Triclinic MgZrS3 from first principles

This crystal was built from MgTiO3 (Cm; itself made from Ga2O3 by substitution) by replacing O by S, then replacing Ti by Zr.

Method
r2SCAN: meta-GGA DFT (VASP), gave the structure
G0W0@PBE: many-body GW (VASP), at the r2SCAN geometry
PBEsol: plane-wave DFT (VASP), relaxed for itself

Computing times, on virtual CPUs of a shared Intel Xeon server
Method | k-points | One run
r2SCAN (VASP) | 7×4×3 | not given
r2SCAN (GPAW) | 7×4×3 | 6.5 min on 8 CPUs
PBEsol (VASP) | 7×4×3 | not given
mBJ (VASP) | 7×4×3 | not given
HSE06 (VASP) | 4×2×2 | not given
G0W0@PBE (VASP) | 3×2×1 | not given
One run is the wall time to compute the 10-atom cell from scratch, at fixed geometry with those k-points, plus any analysis of its bands, orbitals and charges, which differs between methods.

To within 0.02 Å, the relaxed crystal has the higher symmetry Cm. In a test of crystals so near a higher symmetry, about one in twenty had stopped over 1 meV per atom short of its minimum. The G0W0@PBE gap is rough, as its k-mesh is coarse. The formation energy's elemental references include the S8 molecule.

Structure
The crystal is triclinic (P1). Its primitive cell in POSCAR format:
MgZrS3
1.0
3.69 -0.0002 0
-0.0001 6.3122 0.0105
-1.8453 -0.2366 9.4211
S Mg Zr
6 2 2
Direct
0.445 0.9378 0.8899
0.5525 0.4687 0.105
0.894 0.4837 0.7881
0.2244 0.4111 0.4488
0.1031 0.0016 0.2064
0.7794 0.9083 0.5588
0.6817 0.1808 0.3636
0.99 0.2137 0.9798
0.3173 0.6729 0.6348
0.0126 0.7213 0.0249

Stability
At 0 K, the machine-learned potential MACE-MPA-0 finds no imaginary vibration in a supercell of 80 atoms.

Properties
Property | Method and value
Band gap (eV) | r2SCAN gives 0.74, G0W0@PBE gives 1.49, PBEsol gives 0.39
Formation energy (eV/atom) | r2SCAN gives −1.649, PBEsol gives −1.432
Volume per atom (Å³) | r2SCAN gives 21.94, PBEsol gives 21.27
Harmonic-mean electron mass (m_e) | r2SCAN gives 0.639, PBEsol gives 0.568

In r2SCAN the gap is nearly direct; the valence edge is mainly S p; the conduction edge is mainly Zr d. Local-orbital LDA in the program CP2K has no result, as its relaxation didn't settle in 14 steps.